Hexagonal Mo3NiC2 from first principles

The starting structure is that of Ta3AlC2 (P63/mmc), with Al replaced by Ni, and Ta replaced by Mo.

Method
VASP relaxed the atoms and the lattice in PBE, with PBE PAW potentials (C, Ni_pv, Mo_pv), a 520 eV cutoff, Gaussian smearing of 0.1 eV and 10×10×2 k-points along the computed cell's own vectors. The spins are collinear and spin–orbit coupling is left out, so no moment has an orbital part. An atom's moment is the part within a sphere round it, so the atoms' moments needn't add up to the cell's.

Computing times, on virtual CPUs of a shared Intel Xeon server
Method | k-points | Work | Runs | Total CPU time
PBE (VASP) | 10×10×2 | 1 cell of 12 atoms, relaxed | 7 | 3.8 h
A total includes any relaxation, mostly from another method's geometry, and further runs for band edges, spin states, other properties or references, whose cells and meshes can differ.

A machine-learned potential finds that the relaxed structure, once disturbed, distorts and gains about 13 meV per atom or more. The PBE formation energy is against the pure elements, each relaxed by the same method, and has no fitted corrections. In a test on known compounds, such values lay typically 0.05 eV per atom from measured enthalpies, and over 0.18 in one case of ten.

Structure
The crystal is hexagonal, P63/mmc (No. 194), with a = 3.014 Å, c = 18.101 Å. These and the sites are of the conventional cell, and the computed one has 12 atoms.

Element | Site | Position | Spin moment in PBE (μB)
C | 4f | 2/3, 1/3, 0.0728 | 0.00
Ni | 2b | 0, 0, 1/4 | 0.00
Mo | 4f | 1/3, 2/3, 0.1362 | 0.00
Mo | 2a | 0, 0, 0 | 0.00

Results
Property | Method and value
Net spin moment of the 12-atom cell | PBE gives 0.00 μB
Formation energy | PBE gives 0.120 eV/atom
Volume | PBE gives 11.87 Å³ per atom

In PBE the state given has no atom with a moment of 0.1 μB or more, and no gap or one of under 0.1 eV. Its spins started with sizes of 1.5 μB on Ni. The crystal was first relaxed from a start with parallel spins, and two other patterns of signs were then tried at that geometry. Both ended with much the same moments as the first. An order that wasn't tried may lie lower. The relaxation kept the symmetry of the atoms and their starting spins. Any distortions of under 0.02 Å were then averaged out.

As the formation energy is positive, the crystal is unstable against its elements in this method.